Triclinic GaPOSeS2 from first principles

GaPOSeS2 was built from GaPOS3 (P1) by replacing 33.3% of the S by Se in an ordered pattern.

Method
The geometry is from r2SCAN (our DFT code, 500 eV cutoff). Single-point runs followed with the hybrid HSE06 (VASP). Values from PBEsol (our DFT code) follow a separate relaxation.

Computing times, on virtual CPUs of a shared AMD EPYC server
Method | k-points | One run
r2SCAN (our DFT code) | 6×6×7 | 1.9 min on 1 CPU
PBEsol (our DFT code) | 6×6×7 | 70 s on 1 CPU
r2SCAN+D3(BJ) (our DFT code) | 6×6×7 | 73 s on 1 CPU
TASK (VASP) | 6×6×7 | not given
HSE06 (VASP) | 3×3×4 | not given
One run is the wall time to compute the 6-atom cell from scratch, at fixed geometry with those k-points, plus any analysis of its bands, orbitals and charges, which differs between methods.

The formation energy's elemental references include orthorhombic P and the S8 molecule.

Structure
The crystal is triclinic, P1 (No. 1), with a = 5.267 Å, b = 5.634 Å, c = 5.797 Å, α = 117.7°, β = 92.7°, γ = 114.5°. Its sites are O (0.143, 0.734, 0.978); P (0.239, 0.524, 0.764); Se (0.858, 0.211, 0.391); S (0.579, 0.742, 0.651), (0.373, 0.309, 0.903); Ga (0.003, 0.001, 0.996). Ga has 1 O at 1.91, 2 S at 2.29 to 2.30 and 1 Se at 2.37 Å; P has 1 O at 1.54, 2 S at 2.04 and 1 Se at 2.22 Å.

Stability
At 0 K, r2SCAN finds no imaginary vibration at the zone centre.

Properties
Band gap (eV): r2SCAN gives 2.92, HSE06 gives 3.65, PBEsol gives 2.38
Formation energy (eV/atom): r2SCAN gives −0.873, PBEsol gives −0.773
Volume per atom (Å³): r2SCAN gives 22.05, PBEsol gives 21.38
Mean static permittivity: r2SCAN gives 7.4, PBEsol gives 8.4
Bulk modulus (GPa): PBEsol gives 25
Harmonic-mean electron mass (m_e): r2SCAN gives 0.825

In r2SCAN the valence edge is mainly Se p and S p. The hybrid MN12-SX in the program VASP has no result, as it failed a test of convergence. The cohesive energies that follow leave out zero-point motion and spin-orbit coupling. Auxiliary-field quantum Monte Carlo (AFQMC, in our DFT code with VASP) gives a cohesive energy of 3.83 ± 0.09 eV/atom at the r2SCAN geometry, while PBEsol gives 4.10, r2SCAN gives 3.76, Hartree-Fock gives 2.02 and the RPA on Hartree-Fock's orbitals gives 3.41.